Relaxed structures from a DFT study of Gd on Zr's site in ZrO2 (Pca21)

They can include metastable forms and reference structures, such as a clean host or a free molecule. Learned potentials proposed many of the starting structures, and made any amorphous part.

A periodic cell (GdO64Zr31, charge -1), relaxed in r2SCAN:
96
Lattice="10.5722 0 0 5.2861 -10.1442 0 5.2861 0 -10.1948" pbc="T T T"
Gd 10.693 -8.939 -10.178
Zr 16.021 -3.888 -10.192
Zr 13.359 -1.198 -10.186
O 14.638 -9.958 -8.916
O 11.989 -5.271 -8.926
O 17.279 -5.267 -8.911
O 9.34 -4.883 -8.924
O 14.645 -4.892 -8.916
O 6.741 -0.236 -8.858
O 11.967 -0.205 -8.921
O 19.843 -10.039 -8.849
O 16.579 -7.963 -8.362
O 8.671 -7.299 -8.411
O 13.942 -7.275 -8.381
O 5.987 -2.899 -8.354
O 11.279 -2.896 -8.365
O 8.645 -2.205 -8.363
O 13.926 -2.245 -8.368
O 11.331 -7.934 -8.206
Zr 18.338 -8.983 -7.66
Zr 15.699 -6.262 -7.658
Zr 7.761 -3.891 -7.655
Zr 13.05 -3.911 -7.65
Zr 10.401 -1.192 -7.66
Zr 13.056 -8.967 -7.628
Zr 10.401 -6.251 -7.643
Zr 5.12 -1.194 -7.635
O 14.441 -9.971 -6.363
O 6.503 -5.266 -6.368
O 11.789 -5.272 -6.36
O 9.14 -4.886 -6.368
O 14.436 -4.893 -6.373
O 11.793 -0.197 -6.381
O 9.147 -9.953 -6.34
O 6.499 -0.2 -6.338
O 7.227 -7.958 -5.826
O 9.867 -7.253 -5.806
O 15.155 -7.264 -5.829
O 7.22 -2.885 -5.821
O 12.509 -2.892 -5.812
O 4.573 -2.196 -5.811
O 9.865 -2.197 -5.821
O 12.54 -7.989 -5.747
Zr 10.735 -8.959 -5.095
Zr 16.025 -8.966 -5.108
Zr 8.092 -6.263 -5.096
Zr 13.38 -6.26 -5.095
Zr 5.451 -3.894 -5.106
Zr 10.732 -3.89 -5.099
Zr 8.092 -1.187 -5.094
Zr 13.374 -1.185 -5.097
O 9.359 -9.962 -3.811
O 14.644 -9.952 -3.826
O 11.996 -5.258 -3.819
O 6.722 -5.247 -3.83
O 9.357 -4.884 -3.822
O 14.637 -4.878 -3.832
O 6.712 -0.196 -3.806
O 11.991 -0.178 -3.847
O 5.992 -7.95 -3.283
O 11.269 -7.962 -3.255
O 8.65 -7.263 -3.286
O 13.917 -7.255 -3.276
O 5.987 -2.881 -3.275
O 11.271 -2.879 -3.272
O 3.343 -2.177 -3.262
O 8.638 -2.197 -3.283
Zr 7.768 -8.967 -2.556
Zr 13.049 -8.962 -2.555
Zr 10.412 -6.254 -2.554
Zr 5.119 -6.242 -2.558
Zr 7.766 -3.887 -2.557
Zr 13.043 -3.873 -2.554
Zr 5.127 -1.177 -2.543
Zr 10.412 -1.174 -2.544
O 14.365 -10.031 -1.312
O 9.163 -9.932 -1.266
O 11.795 -5.256 -1.276
O 6.503 -5.232 -1.284
O 9.148 -4.877 -1.278
O 3.856 -4.797 -1.286
O 1.292 -0.261 -1.321
O 6.484 -0.181 -1.264
O 7.292 -7.903 -0.797
O 4.537 -7.114 -0.784
O 12.523 -7.965 -0.716
O 9.905 -7.232 -0.715
O 1.937 -2.897 -0.698
O 7.211 -2.882 -0.732
O 4.583 -2.165 -0.709
O 9.868 -2.194 -0.713
Zr 10.729 -8.955 -0.004
Zr 8.098 -6.253 -0.013
Zr 13.382 -6.232 -0.03
Zr 5.436 -3.885 -0.011
Zr 2.796 -1.168 -0.009

A periodic cell (GdO64Zr31, charge +1), relaxed in r2SCAN:
96
Lattice="10.5722 0 0 5.2861 -10.1442 0 5.2861 0 -10.1948" pbc="T T T"
Zr 13.436 -6.101 -10.177
Zr 16.005 -3.825 -10.182
Zr 13.318 -1.2 -10.176
Zr 18.519 -6.189 -10.119
Gd 10.625 -9.13 -10.033
O 14.644 -9.959 -8.924
O 11.972 -5.274 -8.923
O 17.252 -5.238 -8.883
O 9.314 -4.895 -8.919
O 14.638 -4.887 -8.908
O 11.943 -0.185 -8.924
O 19.787 -10.117 -8.773
O 6.752 -0.261 -8.842
O 8.763 -7.388 -8.576
O 16.618 -7.902 -8.43
O 13.935 -7.28 -8.424
O 11.27 -2.897 -8.393
O 13.921 -2.288 -8.373
O 8.649 -2.2 -8.374
O 5.985 -2.907 -8.323
O 11.327 -7.976 -8.149
Zr 18.327 -8.993 -7.657
Zr 10.396 -1.202 -7.657
Zr 13.062 -8.96 -7.608
Zr 10.406 -6.265 -7.642
Zr 15.673 -6.27 -7.626
Zr 7.78 -3.864 -7.622
Zr 13.025 -3.905 -7.619
Zr 5.111 -1.238 -7.576
O 14.443 -9.98 -6.365
O 6.498 -5.267 -6.373
O 9.138 -4.908 -6.367
O 14.418 -4.904 -6.362
O 11.792 -0.201 -6.387
O 9.135 -9.957 -6.313
O 11.774 -5.288 -6.337
O 6.501 -0.205 -6.328
O 7.209 -7.944 -5.894
O 9.84 -7.271 -5.832
O 15.134 -7.27 -5.837
O 7.217 -2.876 -5.814
O 12.485 -2.896 -5.815
O 4.548 -2.2 -5.795
O 9.852 -2.213 -5.826
O 12.549 -7.997 -5.714
Zr 10.73 -8.963 -5.103
Zr 16.014 -8.972 -5.13
Zr 8.09 -6.282 -5.111
Zr 13.367 -6.263 -5.061
Zr 5.449 -3.888 -5.13
Zr 10.725 -3.891 -5.077
Zr 8.09 -1.173 -5.087
Zr 13.359 -1.202 -5.096
O 6.717 -5.227 -3.865
O 11.976 -0.188 -3.861
O 9.335 -9.96 -3.804
O 14.643 -9.935 -3.825
O 11.999 -5.26 -3.784
O 9.342 -4.889 -3.817
O 14.63 -4.829 -3.829
O 6.694 -0.194 -3.807
O 6.054 -7.93 -3.381
O 11.271 -7.938 -3.265
O 8.632 -7.27 -3.285
O 5.996 -2.861 -3.303
O 8.657 -2.162 -3.271
O 13.999 -7.252 -3.225
O 11.285 -2.886 -3.238
O 3.323 -2.182 -3.246
Zr 5.226 -6.186 -2.691
Zr 7.76 -9.016 -2.634
Zr 13.042 -8.951 -2.58
Zr 10.389 -6.251 -2.559
Zr 7.769 -3.847 -2.579
Zr 5.118 -1.188 -2.553
Zr 13.055 -3.897 -2.519
Zr 10.408 -1.161 -2.542
O 14.334 -10.005 -1.294
O 9.114 -9.904 -1.252
O 3.876 -5.109 -1.261
O 6.549 -5.121 -1.339
O 9.169 -4.801 -1.267
O 1.301 -0.217 -1.317
O 6.446 -0.154 -1.264
O 11.735 -5.253 -1.24
O 6.926 -7.683 -0.842
O 9.739 -7.276 -0.754
O 5.486 -7.22 -0.842
O 4.549 -2.228 -0.758
O 12.568 -7.918 -0.749
O 1.967 -2.937 -0.671
O 7.205 -2.848 -0.743
O 9.898 -2.118 -0.678
Zr 10.713 -8.953 -0.007
Zr 5.432 -3.898 -0.007
Zr 2.802 -1.173 -0.007

A periodic cell (GdO64Zr31, charge +1), relaxed in r2SCAN:
96
Lattice="10.5722 0 0 5.2861 -10.1442 0 5.2861 0 -10.1948" pbc="T T T"
Gd 10.703 -8.884 -10.164
Zr 15.982 -3.847 -10.187
Zr 10.772 -3.886 -10.144
Zr 18.344 -6.413 -9.931
O 19.85 -10.019 -8.871
O 14.657 -9.938 -8.935
O 12.02 -5.245 -8.916
O 9.291 -4.867 -8.887
O 14.643 -4.872 -8.891
O 6.721 -0.152 -8.915
O 11.958 -0.154 -8.931
O 17.212 -5.151 -8.84
O 16.781 -7.736 -8.612
O 8.777 -7.373 -8.411
O 14.023 -7.293 -8.414
O 11.288 -2.875 -8.372
O 6.016 -2.813 -8.4
O 8.646 -2.152 -8.385
O 13.924 -2.22 -8.393
O 11.397 -7.852 -8.264
Zr 5.123 -1.167 -7.651
Zr 10.402 -1.172 -7.662
Zr 18.351 -9.014 -7.649
Zr 13.062 -8.941 -7.642
Zr 10.426 -6.202 -7.639
Zr 15.686 -6.225 -7.625
Zr 13.072 -3.879 -7.63
Zr 7.782 -3.825 -7.63
O 14.458 -9.95 -6.381
O 6.511 -5.229 -6.357
O 9.152 -4.863 -6.353
O 6.507 -0.168 -6.376
O 11.799 -0.179 -6.396
O 9.15 -9.937 -6.346
O 11.794 -5.251 -6.347
O 14.432 -4.885 -6.338
O 7.198 -7.921 -5.906
O 12.549 -7.968 -5.764
O 15.165 -7.254 -5.837
O 9.875 -7.245 -5.836
O 12.498 -2.873 -5.816
O 7.214 -2.849 -5.828
O 4.569 -2.184 -5.847
O 9.859 -2.191 -5.847
Zr 16.029 -8.968 -5.128
Zr 10.735 -8.949 -5.108
Zr 8.118 -6.262 -5.124
Zr 13.379 -6.263 -5.069
Zr 5.453 -3.853 -5.115
Zr 10.723 -3.881 -5.107
Zr 8.099 -1.165 -5.112
Zr 13.382 -1.183 -5.102
O 14.647 -9.945 -3.852
O 6.741 -5.241 -3.853
O 11.999 -0.174 -3.854
O 9.371 -9.968 -3.817
O 11.998 -5.252 -3.801
O 9.362 -4.871 -3.81
O 14.649 -4.828 -3.765
O 6.707 -0.198 -3.84
O 6.017 -7.969 -3.317
O 11.298 -7.936 -3.295
O 8.658 -7.277 -3.33
O 14.002 -7.267 -3.287
O 6.021 -2.874 -3.302
O 11.301 -2.871 -3.267
O 3.342 -2.194 -3.295
O 8.664 -2.179 -3.295
Zr 5.246 -6.219 -2.72
Zr 7.791 -8.973 -2.563
Zr 13.054 -8.963 -2.628
Zr 10.409 -6.25 -2.56
Zr 7.785 -3.861 -2.55
Zr 12.966 -3.838 -2.56
Zr 5.124 -1.208 -2.57
Zr 10.406 -1.132 -2.552
O 9.158 -9.985 -1.269
O 14.39 -9.958 -1.328
O 6.498 -5.201 -1.313
O 9.14 -4.872 -1.258
O 1.282 -0.232 -1.313
O 6.48 -0.215 -1.286
O 11.757 -5.253 -1.232
O 3.954 -5.304 -1.132
O 7.214 -7.832 -0.86
O 12.536 -8.003 -0.811
O 9.869 -7.274 -0.773
O 4.509 -2.331 -0.809
O 4.438 -6.68 -0.712
O 1.949 -2.927 -0.724
O 7.219 -2.865 -0.72
O 9.864 -2.158 -0.745
Zr 10.724 -8.981 -0.054
Zr 8.112 -6.249 -0.009
Zr 2.777 -1.17 -0.015
Zr 8.083 -1.164 -0.015

A periodic cell (GdO128Zr63, charge -1), relaxed in r2SCAN:
192
Lattice="0 10.1442 10.1948 0 10.1442 -10.1948 -10.5722 10.1442 0" pbc="T T T"
O -3.868 15.036 -8.909
O -6.501 15.401 -8.919
O -9.113 20.057 -8.857
O -1.303 10.248 -8.848
O -1.899 12.991 -8.416
O -7.204 18.08 -8.366
Zr -2.803 11.311 -7.657
Zr -5.443 14.032 -7.656
Zr -8.089 16.401 -7.652
Zr -0.164 8.952 -7.635
O -4.07 15.029 -6.366
O -6.708 15.403 -6.37
O -1.423 10.34 -6.337
O -9.359 20.094 -6.336
O -0.713 7.952 -5.807
O -3.345 12.336 -5.822
O -5.987 13.025 -5.831
O -0.706 13.044 -5.791
O -8.635 17.406 -5.82
O -3.355 17.408 -5.823
O -5.997 18.098 -5.815
O -8.6 22.45 -5.737
Zr -2.48 8.964 -5.094
Zr -5.12 11.331 -5.105
Zr -7.762 14.032 -5.103
Zr -2.482 14.031 -5.094
Zr -10.405 16.396 -5.106
Zr -5.124 16.403 -5.101
Zr -7.775 19.107 -5.093
Zr -10.406 21.479 -5.094
O -1.229 5.27 -3.836
O -3.857 9.964 -3.818
O -6.497 10.327 -3.824
O -1.212 10.338 -3.805
O -9.135 15.042 -3.831
O -3.86 15.033 -3.819
O -6.5 15.41 -3.82
O -1.214 15.403 -3.817
O -9.147 20.1 -3.802
O -3.862 20.098 -3.818
O -6.505 20.482 -3.814
O -9.145 25.179 -3.809
O -1.939 7.972 -3.26
O -4.57 12.337 -3.278
O -7.197 13.023 -3.3
O -1.94 13.035 -3.26
O -9.87 17.411 -3.276
O -4.581 17.41 -3.271
O -7.227 18.106 -3.266
O -1.929 18.083 -3.293
O -9.873 22.477 -3.247
O -7.224 23.186 -3.25
Zr -0.175 3.905 -2.564
Zr -2.815 6.271 -2.565
Zr -8.09 11.327 -2.557
Zr -5.444 14.033 -2.553
Zr -8.097 16.401 -2.552
Zr -2.802 16.402 -2.556
Zr -8.094 21.478 -2.55
Zr -5.448 8.97 -2.548
Zr -0.156 8.966 -2.544
Zr -2.799 11.33 -2.548
Zr -0.162 14.037 -2.546
Zr -5.453 19.108 -2.547
O -1.436 5.359 -1.284
O -4.063 9.962 -1.272
O -1.424 10.342 -1.265
O -6.683 10.354 -1.269
O -4.062 15.03 -1.273
O -9.358 15.062 -1.285
O -6.708 15.413 -1.276
O -1.426 15.407 -1.271
O -9.357 20.112 -1.266
O -4.102 20.109 -1.266
O -1.498 20.402 -1.311
O -6.724 20.479 -1.268
O -9.356 25.171 -1.266
O -0.762 3.031 -0.798
O -8.567 12.393 -0.798
O -3.366 7.281 -0.727
O -6 7.959 -0.731
O -0.698 7.985 -0.702
O -3.34 12.329 -0.719
O -0.705 13.032 -0.718
O -5.952 13.054 -0.714
O -8.643 17.42 -0.727
O -3.359 17.398 -0.732
O -5.998 18.099 -0.718
O -0.7 18.093 -0.714
O -8.634 22.479 -0.714
O -3.353 22.479 -0.727
O -5.991 23.178 -0.722
O -8.622 27.522 -0.69
Zr -2.477 3.916 -0.03
Zr -5.129 6.268 -0.002
Zr -7.774 8.977 -0.006
Zr -2.481 8.966 -0.004
Zr -5.125 11.335 -0.003
Gd -10.455 11.354 0.015
Zr -7.761 14.04 -0.013
Zr -2.479 14.032 -0.006
Zr -10.419 16.404 -0.013
Zr -5.127 16.397 -0.006
Zr -7.773 19.109 -0.005
Zr -2.497 19.09 0.008
Zr -10.412 21.475 -0.003
Zr -5.13 21.477 -0.003
Zr -7.766 24.18 -0.004
Zr -10.41 26.546 0.007
O -1.233 5.268 1.273
O -3.859 9.958 1.279
O -6.495 10.328 1.28
O -1.217 10.336 1.281
O -9.154 15.027 1.274
O -3.866 15.021 1.274
O -6.504 15.416 1.285
O -1.215 15.384 1.274
O -9.151 20.1 1.276
O -3.893 20.087 1.277
O -6.514 20.48 1.28
O -9.141 25.164 1.282
O -4.575 7.266 1.823
O -1.939 7.959 1.827
O -4.575 12.331 1.834
O -7.208 13.021 1.814
O -1.937 13.022 1.826
O -9.868 17.402 1.83
O -4.581 17.404 1.824
O -1.927 18.039 1.82
O -7.229 18.102 1.828
O -9.864 22.475 1.826
O -4.568 22.478 1.825
O -7.216 23.169 1.821
O -9.869 27.531 1.845
O -9.818 12.358 1.996
Zr -2.807 6.258 2.543
Zr -5.452 8.96 2.544
Zr -0.163 8.96 2.54
Zr -2.805 11.326 2.545
Zr -5.457 14.028 2.54
Zr -0.16 14.03 2.544
Zr -8.096 16.397 2.543
Zr -2.808 16.384 2.546
Zr -5.456 19.102 2.541
Zr -8.092 21.472 2.541
Zr -0.17 3.9 2.561
Zr -8.09 11.326 2.57
O -1.433 5.263 3.832
O -4.07 9.954 3.829
O -6.704 10.322 3.838
O -1.426 10.327 3.825
O -9.351 15.029 3.838
O -4.076 15.023 3.828
O -6.716 15.402 3.828
O -1.424 15.4 3.82
O -9.356 20.103 3.814
O -4.069 20.097 3.827
O -6.713 20.477 3.827
O -9.356 25.171 3.825
O -0.706 7.953 4.369
O -3.354 12.328 4.373
O -5.994 13.026 4.373
O -0.71 13.027 4.366
O -8.639 17.406 4.376
O -3.349 17.402 4.381
O -5.997 18.097 4.371
O -8.635 22.482 4.365
Zr -2.477 8.959 5.096
Zr -5.126 11.326 5.093
Zr -7.765 14.034 5.109
Zr -2.485 14.029 5.088
Zr -10.41 16.405 5.102
Zr -5.129 16.4 5.089
Zr -7.771 19.108 5.091
Zr -10.41 21.473 5.091
O -9.152 20.113 6.345
O -1.214 10.333 6.368
O -3.867 15.03 6.373
O -6.503 15.41 6.378
O -4.591 12.335 6.92
O -1.947 13.024 6.894
O -9.863 17.406 6.931
O -4.588 17.417 6.914
O -7.228 18.107 6.925
O -9.867 22.485 6.915
Zr -2.812 11.326 7.639
Zr -5.447 14.037 7.642
Zr -0.157 8.969 7.651
Zr -8.09 16.41 7.657
O -4.069 15.041 8.922
O -6.707 15.406 8.926
O -9.275 20.025 8.877

A periodic cell (GdO128Zr63, charge +1), relaxed in r2SCAN:
192
Lattice="0 10.1442 10.1948 0 10.1442 -10.1948 -10.5722 10.1442 0" pbc="T T T"
O -3.88 15.062 -8.88
O -6.495 15.402 -8.912
O -1.347 10.17 -8.769
O -9.108 20.036 -8.839
O -1.8 12.91 -8.565
O -7.192 18.075 -8.394
Zr -8.079 16.4 -7.659
Zr -0.166 8.895 -7.574
Zr -2.805 11.302 -7.639
Zr -5.456 14.039 -7.639
O -4.076 15.045 -6.359
O -6.713 15.402 -6.364
O -1.437 10.336 -6.303
O -9.36 20.103 -6.329
O -3.362 12.354 -5.855
O -0.728 7.954 -5.786
O -5.993 13.024 -5.837
O -0.732 13.033 -5.827
O -8.638 17.428 -5.84
O -3.351 17.416 -5.805
O -6.001 18.102 -5.82
O -8.601 22.46 -5.728
Zr -2.498 8.96 -5.067
Zr -5.118 11.335 -5.107
Zr -7.758 14.015 -5.123
Zr -2.494 14.038 -5.091
Zr -10.389 16.412 -5.135
Zr -5.133 16.413 -5.094
Zr -7.771 19.129 -5.094
Zr -10.417 21.481 -5.09
O -9.125 15.064 -3.865
O -1.211 5.321 -3.83
O -3.874 9.974 -3.814
O -6.52 10.34 -3.834
O -1.22 10.337 -3.789
O -3.874 15.033 -3.817
O -6.509 15.41 -3.816
O -1.225 15.401 -3.82
O -9.149 20.113 -3.803
O -3.856 20.103 -3.82
O -6.496 20.51 -3.817
O -9.147 25.186 -3.812
O -4.579 12.346 -3.287
O -7.215 13.02 -3.298
O -1.948 13.03 -3.272
O -9.846 17.43 -3.303
O -4.585 17.415 -3.262
O -1.926 18.088 -3.283
O -7.21 18.154 -3.265
O -9.875 22.49 -3.254
O -1.949 7.962 -3.243
O -7.212 23.197 -3.242
Zr -0.049 3.964 -2.699
Zr -5.45 8.967 -2.562
Zr -0.16 8.966 -2.552
Zr -8.099 11.278 -2.646
Zr -5.459 14.035 -2.563
Zr -2.81 16.395 -2.568
Zr -8.071 16.459 -2.567
Zr -8.096 21.489 -2.555
Zr -2.789 6.25 -2.52
Zr -2.808 11.337 -2.537
Zr -0.167 14.04 -2.544
Zr -5.439 19.135 -2.549
O -1.399 5.038 -1.264
O -4.085 9.958 -1.265
O -1.44 10.324 -1.254
O -6.729 10.397 -1.272
O -4.074 15.013 -1.266
O -9.295 15.186 -1.342
O -1.432 15.418 -1.269
O -6.664 15.475 -1.273
O -9.369 20.118 -1.268
O -4.085 20.141 -1.264
O -1.5 20.406 -1.287
O -6.715 20.504 -1.273
O -9.364 25.177 -1.268
O -0.735 7.903 -0.755
O -8.935 12.629 -0.849
O -6.135 13.01 -0.752
O -10.363 13.09 -0.84
O -3.332 7.235 -0.694
O -5.99 7.99 -0.739
O -3.403 12.353 -0.729
O -0.733 13.022 -0.733
O -3.35 17.395 -0.743
O -8.631 17.462 -0.717
O -5.976 18.136 -0.707
O -0.689 18.121 -0.689
O -8.634 22.488 -0.716
O -3.208 22.511 -0.747
O -5.951 23.189 -0.715
O -8.632 27.543 -0.701
Zr -5.159 6.301 0.009
Zr -7.773 8.977 -0.01
Zr -2.494 8.968 0
Zr -5.144 11.337 0
Zr -2.486 14.04 -0.004
Zr -7.703 14.2 0.021
Zr -10.403 16.405 -0.005
Zr -5.099 16.432 -0.013
Zr -7.762 19.137 -0.008
Zr -2.516 19.068 0.024
Zr -10.416 21.481 -0.006
Zr -5.111 21.485 -0.003
Zr -7.763 24.181 -0.007
Zr -10.416 26.541 0.008
Zr -2.604 3.965 0.08
Gd -10.517 11.175 0.161
O -1.25 5.266 1.278
O -3.868 9.97 1.272
O -6.505 10.336 1.28
O -1.219 10.329 1.273
O -9.158 15.041 1.274
O -3.878 15.023 1.285
O -6.513 15.449 1.282
O -1.215 15.371 1.273
O -9.149 20.107 1.268
O -3.893 20.105 1.285
O -6.49 20.506 1.272
O -9.135 25.165 1.271
O -4.569 7.283 1.83
O -1.936 7.974 1.826
O -4.586 12.34 1.829
O -7.214 13.042 1.776
O -1.937 13.017 1.82
O -9.871 17.406 1.819
O -4.575 17.414 1.818
O -1.926 17.995 1.82
O -7.233 18.128 1.849
O -9.863 22.475 1.82
O -4.503 22.538 1.778
O -7.201 23.17 1.819
O -9.871 27.511 1.858
O -9.808 12.337 2.027
Zr -5.456 8.971 2.55
Zr -0.158 8.97 2.536
Zr -2.807 11.33 2.541
Zr -0.156 14.029 2.539
Zr -5.451 19.108 2.538
Zr -8.086 21.472 2.527
Zr -0.158 3.895 2.562
Zr -2.798 6.301 2.577
Zr -8.078 11.35 2.591
Zr -5.454 14.033 2.557
Zr -8.099 16.428 2.569
Zr -2.813 16.367 2.56
O -1.434 5.253 3.83
O -4.062 9.962 3.827
O -6.699 10.329 3.839
O -1.419 10.335 3.819
O -9.355 15.033 3.835
O -6.713 15.409 3.829
O -1.422 15.395 3.829
O -9.343 20.094 3.805
O -4.068 20.106 3.829
O -6.702 20.48 3.819
O -9.345 25.17 3.813
O -4.074 15.012 3.855
O -8.629 22.475 4.333
O -0.71 7.949 4.359
O -3.335 12.335 4.385
O -5.997 13.023 4.363
O -0.701 13.041 4.377
O -8.646 17.405 4.379
O -3.353 17.405 4.383
O -5.989 18.098 4.379
Zr -2.469 8.97 5.099
Zr -5.115 11.333 5.094
Zr -7.763 14.044 5.116
Zr -2.473 14.029 5.112
Zr -10.421 16.402 5.107
Zr -5.114 16.404 5.107
Zr -7.758 19.098 5.068
Zr -10.408 21.469 5.057
O -9.152 20.096 6.33
O -1.201 10.336 6.372
O -3.837 15.036 6.408
O -6.493 15.416 6.383
O -9.804 22.5 6.818
O -4.548 12.357 6.917
O -1.844 13.029 6.945
O -9.87 17.41 6.933
O -4.559 17.413 6.942
O -7.22 18.11 6.92
Zr -2.786 11.333 7.62
Zr -5.442 14.044 7.648
Zr -0.163 8.962 7.66
Zr -8.097 16.412 7.654
O -6.72 15.419 8.932
O -9.275 20.091 8.873
O -4.102 15.062 8.956

A periodic cell (GdO64Zr31, charge +1), relaxed in r2SCAN:
96
Lattice="10.5722 0 0 5.2861 -10.1442 0 5.2861 0 -10.1948" pbc="T T T"
Zr 13.301 -1.243 -10.18
Zr 13.484 -6.083 -10.07
O 12.334 -7.884 -9.738
O 19.79 -10.053 -8.858
O 14.624 -9.924 -8.94
O 17.298 -5.251 -8.909
O 11.972 -5.219 -8.879
O 9.331 -4.84 -8.927
O 14.655 -4.844 -8.913
O 6.677 -0.252 -8.894
O 11.942 -0.183 -8.946
O 11.462 -7.827 -8.519
O 16.611 -7.933 -8.394
O 8.752 -7.319 -8.449
O 5.989 -2.905 -8.359
O 11.285 -2.861 -8.407
O 8.628 -2.159 -8.367
O 13.911 -2.231 -8.354
O 14.002 -7.153 -8.156
Zr 13.129 -8.984 -7.692
Zr 18.33 -8.976 -7.665
Zr 7.753 -3.847 -7.653
Zr 5.13 -1.195 -7.656
Zr 10.408 -1.187 -7.679
Zr 15.758 -6.248 -7.608
Zr 10.358 -6.119 -7.639
Zr 13.048 -3.873 -7.602
O 9.178 -9.947 -6.372
O 14.463 -9.932 -6.382
O 9.156 -4.872 -6.375
O 14.458 -4.866 -6.36
O 6.532 -0.166 -6.396
O 11.807 -0.19 -6.412
O 6.546 -5.251 -6.343
O 11.773 -5.245 -6.348
O 12.502 -7.953 -5.867
O 9.87 -7.275 -5.914
O 7.243 -7.979 -5.802
O 7.218 -2.871 -5.82
O 12.498 -2.896 -5.805
O 4.595 -2.195 -5.822
O 9.876 -2.187 -5.844
O 15.226 -7.225 -5.733
Zr 13.404 -1.206 -5.16
Zr 10.758 -8.957 -5.143
Zr 16.021 -8.973 -5.104
Zr 8.099 -6.279 -5.098
Zr 13.388 -6.268 -5.129
Zr 5.454 -3.899 -5.095
Zr 10.726 -3.877 -5.071
Zr 8.106 -1.183 -5.119
O 9.361 -9.988 -3.862
O 11.993 -0.238 -3.907
O 14.655 -9.975 -3.838
O 6.719 -5.278 -3.824
O 12 -5.281 -3.82
O 9.363 -4.942 -3.826
O 14.628 -4.881 -3.829
O 6.71 -0.207 -3.84
O 11.251 -7.966 -3.301
O 8.638 -7.301 -3.283
O 13.923 -7.293 -3.328
O 11.266 -2.909 -3.252
O 3.342 -2.183 -3.286
O 8.659 -2.247 -3.323
O 6.041 -8.01 -3.159
O 5.994 -2.915 -3.247
Zr 7.825 -9.097 -2.722
Zr 13.016 -8.967 -2.59
Zr 5.107 -6.267 -2.582
Zr 7.777 -3.928 -2.574
Zr 13.062 -3.893 -2.579
Zr 5.127 -1.217 -2.557
Zr 10.393 -1.211 -2.56
Zr 10.408 -6.271 -2.545
O 14.267 -10.101 -1.361
O 1.301 -0.143 -1.376
O 9.121 -9.912 -1.295
O 6.575 -5.358 -1.251
O 11.807 -5.277 -1.27
O 3.886 -4.811 -1.286
O 9.217 -4.824 -1.278
O 6.439 -0.19 -1.28
O 12.445 -7.929 -0.77
O 4.499 -7.158 -0.838
O 7.224 -2.939 -0.751
O 9.669 -7.306 -0.719
O 1.942 -2.868 -0.736
O 4.583 -2.159 -0.711
O 9.895 -2.139 -0.68
Gd 5.22 -9.052 -0.082
Zr 10.733 -8.961 -0.026
Zr 13.386 -6.235 -0.037
Zr 5.449 -3.887 -0.041
Zr 10.78 -3.855 -0.021
Zr 2.777 -1.153 -0.02

A periodic cell (GdO64Zr31, charge +1), relaxed in HSE06:
96
Lattice="10.5722 0 0 5.2861 -10.1442 0 5.2861 0 -10.1948" pbc="T T T"
Zr 15.996 -8.951 -10.19
Zr 13.446 -6.108 -10.156
Zr 10.717 -3.892 -10.192
Zr 16.006 -3.822 -10.173
Zr 8.084 -1.175 -10.194
Zr 13.316 -1.206 -10.164
Zr 18.513 -6.187 -10.11
Gd 10.619 -9.117 -10.018
O 14.655 -9.97 -8.92
O 11.986 -5.255 -8.921
O 17.268 -5.224 -8.875
O 9.327 -4.907 -8.916
O 14.654 -4.908 -8.906
O 11.952 -0.174 -8.922
O 19.791 -10.132 -8.758
O 6.762 -0.243 -8.837
O 8.782 -7.407 -8.603
O 16.629 -7.889 -8.448
O 13.95 -7.296 -8.435
O 11.279 -2.878 -8.408
O 13.928 -2.31 -8.386
O 8.658 -2.215 -8.39
O 5.993 -2.889 -8.34
O 11.352 -7.945 -8.157
Zr 13.059 -8.953 -7.597
Zr 18.325 -8.993 -7.649
Zr 10.401 -6.266 -7.627
Zr 15.677 -6.277 -7.614
Zr 7.778 -3.856 -7.611
Zr 13.022 -3.899 -7.607
Zr 5.11 -1.244 -7.563
Zr 10.392 -1.205 -7.649
O 14.426 -9.993 -6.358
O 6.478 -5.247 -6.364
O 9.115 -4.921 -6.359
O 14.4 -4.921 -6.36
O 11.777 -0.185 -6.389
O 9.12 -9.97 -6.298
O 11.752 -5.272 -6.332
O 6.481 -0.187 -6.321
O 7.198 -7.925 -5.918
O 9.828 -7.287 -5.85
O 15.121 -7.288 -5.855
O 7.197 -2.853 -5.834
O 12.471 -2.881 -5.826
O 4.534 -2.219 -5.815
O 9.839 -2.228 -5.839
O 12.537 -7.981 -5.722
Zr 10.729 -8.959 -5.09
Zr 16.015 -8.968 -5.122
Zr 8.091 -6.293 -5.101
Zr 13.367 -6.267 -5.051
Zr 5.449 -3.883 -5.118
Zr 10.721 -3.885 -5.064
Zr 8.088 -1.174 -5.076
Zr 13.358 -1.209 -5.085
O 6.724 -5.222 -3.854
O 11.991 -0.176 -3.862
O 9.344 -9.973 -3.791
O 14.659 -9.952 -3.817
O 12.015 -5.248 -3.778
O 9.355 -4.905 -3.808
O 14.645 -4.844 -3.827
O 6.706 -0.179 -3.8
O 6.073 -7.916 -3.409
O 11.285 -7.922 -3.277
O 8.651 -7.295 -3.308
O 11.294 -2.874 -3.251
O 6.006 -2.847 -3.316
O 3.334 -2.199 -3.261
O 8.666 -2.182 -3.292
O 14.016 -7.269 -3.24
Zr 5.231 -6.185 -2.691
Zr 7.763 -9.022 -2.632
Zr 13.039 -8.948 -2.569
Zr 7.766 -3.843 -2.563
Zr 10.388 -6.257 -2.547
Zr 13.053 -3.895 -2.509
Zr 5.119 -1.193 -2.539
Zr 10.402 -1.173 -2.531
O 14.321 -10.018 -1.286
O 3.859 -5.121 -1.259
O 6.528 -5.094 -1.338
O 9.153 -4.817 -1.256
O 1.289 -0.215 -1.32
O 6.429 -0.135 -1.26
O 9.102 -9.918 -1.245
O 11.724 -5.239 -1.234
O 6.929 -7.665 -0.866
O 5.537 -7.235 -0.867
O 12.572 -7.903 -0.766
O 9.744 -7.285 -0.766
O 7.192 -2.825 -0.757
O 4.536 -2.239 -0.77
O 1.951 -2.923 -0.686
O 9.881 -2.142 -0.697
